Relaxed structures: Na2ScBiSe2S2

Biaxial strain was applied to Na2ScBiSe2S2 in the (001) plane. Positive strain is tensile. Indices refer to the conventional cell of the ordered crystal (P2/m). The atoms and the rest of the lattice relaxed, so that the only stress is the imposed one.

Na2ScBiSe2S2 (P2/m), relaxed in vdW-DF-cx (VASP):
{"group": "P2/m", "cell": {"a": 6.946, "b": 3.966, "c": 7.184, "beta": 109.2}, "sites": [["Bi", "1g", 0.5, 0, 0.5], ["Na", "1a", 0, 0, 0], ["Na", "1e", 0.5, 0.5, 0], ["S", "2n", 0.2348, 0.5, 0.279], ["Sc", "1f", 0, 0.5, 0.5], ["Se", "2m", 0.2294, 0, 0.7305]]}

Na2ScBiSe2S2 (P2/m), +0.5% biaxial strain in the (001) plane, relaxed in HSE06 (VASP):
{"group": "P2/m", "cell": {"a": 6.993, "b": 3.999, "c": 7.202, "beta": 109.51}, "sites": [["Bi", "1g", 0.5, 0, 0.5], ["Na", "1a", 0, 0, 0], ["Na", "1e", 0.5, 0.5, 0], ["S", "2n", 0.2364, 0.5, 0.2831], ["Sc", "1f", 0, 0.5, 0.5], ["Se", "2m", 0.2307, 0, 0.7297]]}

Na2ScBiSe2S2 (P2/m), +0.5% biaxial strain in the (001) plane, relaxed in PBEsol (GPAW):
{"group": "P2/m", "cell": {"a": 6.957, "b": 3.971, "c": 7.138, "beta": 109.54}, "sites": [["Bi", "1g", 0.5, 0, 0.5], ["Na", "1a", 0, 0, 0], ["Na", "1e", 0.5, 0.5, 0], ["S", "2n", 0.2344, 0.5, 0.281], ["Sc", "1f", 0, 0.5, 0.5], ["Se", "2m", 0.2299, 0, 0.7302]]}

Na2ScBiSe2S2 (P2/m), +0.5% biaxial strain in the (001) plane, relaxed in r2SCAN (VASP):
{"group": "P2/m", "cell": {"a": 7.013, "b": 4.003, "c": 7.159, "beta": 109.54}, "sites": [["Bi", "1g", 0.5, 0, 0.5], ["Na", "1a", 0, 0, 0], ["Na", "1e", 0.5, 0.5, 0], ["S", "2n", 0.2356, 0.5, 0.2793], ["Sc", "1f", 0, 0.5, 0.5], ["Se", "2m", 0.231, 0, 0.7319]]}

Na2ScBiSe2S2 (P2/m), +0.5% biaxial strain in the (001) plane, relaxed in vdW-DF-cx (VASP):
{"group": "P2/m", "cell": {"a": 6.981, "b": 3.985, "c": 7.162, "beta": 109.38}, "sites": [["Bi", "1g", 0.5, 0, 0.5], ["Na", "1a", 0, 0, 0], ["Na", "1e", 0.5, 0.5, 0], ["S", "2n", 0.2349, 0.5, 0.2796], ["Sc", "1f", 0, 0.5, 0.5], ["Se", "2m", 0.2295, 0, 0.7304]]}

Na2ScBiSe2S2 (P2/m), +1% biaxial strain in the (001) plane, relaxed in HSE06 (VASP):
{"group": "P2/m", "cell": {"a": 7.028, "b": 4.019, "c": 7.183, "beta": 109.68}, "sites": [["Bi", "1g", 0.5, 0, 0.5], ["Na", "1a", 0, 0, 0], ["Na", "1e", 0.5, 0.5, 0], ["S", "2n", 0.2365, 0.5, 0.2838], ["Sc", "1f", 0, 0.5, 0.5], ["Se", "2m", 0.2308, 0, 0.7296]]}

Na2ScBiSe2S2 (P2/m), +1% biaxial strain in the (001) plane, relaxed in PBEsol (GPAW):
{"group": "P2/m", "cell": {"a": 6.992, "b": 3.991, "c": 7.117, "beta": 109.72}, "sites": [["Bi", "1g", 0.5, 0, 0.5], ["Na", "1a", 0, 0, 0], ["Na", "1e", 0.5, 0.5, 0], ["S", "2n", 0.2345, 0.5, 0.2816], ["Sc", "1f", 0, 0.5, 0.5], ["Se", "2m", 0.23, 0, 0.73]]}

Na2ScBiSe2S2 (P2/m), +1% biaxial strain in the (001) plane, relaxed in r2SCAN (VASP):
{"group": "P2/m", "cell": {"a": 7.047, "b": 4.023, "c": 7.139, "beta": 109.72}, "sites": [["Bi", "1g", 0.5, 0, 0.5], ["Na", "1a", 0, 0, 0], ["Na", "1e", 0.5, 0.5, 0], ["S", "2n", 0.2357, 0.5, 0.2799], ["Sc", "1f", 0, 0.5, 0.5], ["Se", "2m", 0.2311, 0, 0.7318]]}

Na2ScBiSe2S2 (P2/m), +1% biaxial strain in the (001) plane, relaxed in vdW-DF-cx (VASP):
{"group": "P2/m", "cell": {"a": 7.016, "b": 4.005, "c": 7.14, "beta": 109.55}, "sites": [["Bi", "1g", 0.5, 0, 0.5], ["Na", "1a", 0, 0, 0], ["Na", "1e", 0.5, 0.5, 0], ["S", "2n", 0.235, 0.5, 0.2802], ["Sc", "1f", 0, 0.5, 0.5], ["Se", "2m", 0.2295, 0, 0.7303]]}

Na2ScBiSe2S2 (P2/m), +1.5% biaxial strain in the (001) plane, relaxed in HSE06 (VASP):
{"group": "P2/m", "cell": {"a": 7.063, "b": 4.039, "c": 7.164, "beta": 109.86}, "sites": [["Bi", "1g", 0.5, 0, 0.5], ["Na", "1a", 0, 0, 0], ["Na", "1e", 0.5, 0.5, 0], ["S", "2n", 0.2366, 0.5, 0.2844], ["Sc", "1f", 0, 0.5, 0.5], ["Se", "2m", 0.2308, 0, 0.7294]]}

Na2ScBiSe2S2 (P2/m), +1.5% biaxial strain in the (001) plane, relaxed in PBEsol (GPAW):
{"group": "P2/m", "cell": {"a": 7.026, "b": 4.011, "c": 7.096, "beta": 109.9}, "sites": [["Bi", "1g", 0.5, 0, 0.5], ["Na", "1a", 0, 0, 0], ["Na", "1e", 0.5, 0.5, 0], ["S", "2n", 0.2347, 0.5, 0.2823], ["Sc", "1f", 0, 0.5, 0.5], ["Se", "2m", 0.23, 0, 0.7299]]}

Na2ScBiSe2S2 (P2/m), +1.5% biaxial strain in the (001) plane, relaxed in r2SCAN (VASP):
{"group": "P2/m", "cell": {"a": 7.082, "b": 4.043, "c": 7.119, "beta": 109.9}, "sites": [["Bi", "1g", 0.5, 0, 0.5], ["Na", "1a", 0, 0, 0], ["Na", "1e", 0.5, 0.5, 0], ["S", "2n", 0.2358, 0.5, 0.2806], ["Sc", "1f", 0, 0.5, 0.5], ["Se", "2m", 0.2311, 0, 0.7317]]}

Na2ScBiSe2S2 (P2/m), +1.5% biaxial strain in the (001) plane, relaxed in vdW-DF-cx (VASP):
{"group": "P2/m", "cell": {"a": 7.05, "b": 4.025, "c": 7.119, "beta": 109.73}, "sites": [["Bi", "1g", 0.5, 0, 0.5], ["Na", "1a", 0, 0, 0], ["Na", "1e", 0.5, 0.5, 0], ["S", "2n", 0.2351, 0.5, 0.2808], ["Sc", "1f", 0, 0.5, 0.5], ["Se", "2m", 0.2296, 0, 0.7302]]}

Na2ScBiSe2S2 (P2/m), +1.5% biaxial strain in the (001) plane, other dimensions held, relaxed in HSE06 (VASP):
{"group": "P2/m", "cell": {"a": 7.063, "b": 4.039, "c": 7.232, "beta": 109.61}, "sites": [["Bi", "1g", 0.5, 0, 0.5], ["Na", "1a", 0, 0, 0], ["Na", "1e", 0.5, 0.5, 0], ["S", "2n", 0.2371, 0.5, 0.286], ["Sc", "1f", 0, 0.5, 0.5], ["Se", "2m", 0.2301, 0, 0.728]]}

Na2ScBiSe2S2 (P2/m), +1.5% biaxial strain in the (001) plane, other dimensions held, relaxed in PBEsol (GPAW):
{"group": "P2/m", "cell": {"a": 7.026, "b": 4.011, "c": 7.171, "beta": 109.63}, "sites": [["Bi", "1g", 0.5, 0, 0.5], ["Na", "1a", 0, 0, 0], ["Na", "1e", 0.5, 0.5, 0], ["S", "2n", 0.2352, 0.5, 0.284], ["Sc", "1f", 0, 0.5, 0.5], ["Se", "2m", 0.2293, 0, 0.7283]]}

Na2ScBiSe2S2 (P2/m), +1.5% biaxial strain in the (001) plane, other dimensions held, relaxed in r2SCAN (VASP):
{"group": "P2/m", "cell": {"a": 7.082, "b": 4.043, "c": 7.189, "beta": 109.64}, "sites": [["Bi", "1g", 0.5, 0, 0.5], ["Na", "1a", 0, 0, 0], ["Na", "1e", 0.5, 0.5, 0], ["S", "2n", 0.2363, 0.5, 0.2822], ["Sc", "1f", 0, 0.5, 0.5], ["Se", "2m", 0.2304, 0, 0.7303]]}

Na2ScBiSe2S2 (P2/m), +1.5% biaxial strain in the (001) plane, other dimensions held, relaxed in vdW-DF-cx (VASP):
{"group": "P2/m", "cell": {"a": 7.05, "b": 4.025, "c": 7.196, "beta": 109.48}, "sites": [["Bi", "1g", 0.5, 0, 0.5], ["Na", "1a", 0, 0, 0], ["Na", "1e", 0.5, 0.5, 0], ["S", "2n", 0.2356, 0.5, 0.2825], ["Sc", "1f", 0, 0.5, 0.5], ["Se", "2m", 0.2289, 0, 0.7286]]}
